Relaxed structures: TiSnSe

The amount of In in TiSnSe was varied, by putting it in place of one Sn atom in cells of 27 and 12 atoms. In each cell the atoms and the lattice relaxed.

In substituting for Sn in TiSnSe (P3m1), 11.1% In, relaxed in PBEsol:
{"group": "R3m", "cell": {"a": 10.023, "c": 18.897}, "sites": [["In", "3a", 0, 0, 0.7735], ["Se", "9b", 0.1108, 0.2216, 0.906], ["Se", "9b", 0.1108, 0.5554, 0.906], ["Se", "9b", 0.1111, 0.5556, 0.2402], ["Sn", "3a", 0, 0, 0.1048], ["Sn", "3a", 0, 0, 0.4368], ["Sn", "18c", 0.0012, 0.3335, 0.437], ["Ti", "9b", 0.2217, 0.4435, 0.3231], ["Ti", "9b", 0.2221, 0.4441, 0.6568], ["Ti", "9b", 0.2221, 0.4442, 0.989]]}

In substituting for Sn in TiSnSe (P3m1), 25% In, relaxed in PBEsol:
{"group": "P3m1", "cell": {"a": 6.682, "c": 6.294}, "sites": [["In", "1b", "1/3", "2/3", 0.654], ["Se", "1a", 0, 0, 0.0529], ["Se", "3d", 0.0005, 0.5002, 0.0515], ["Sn", "3d", 0.3309, 0.1655, 0.643], ["Ti", "1c", "2/3", "1/3", 0.3015], ["Ti", "3d", 0.1663, 0.3326, 0.3027]]}
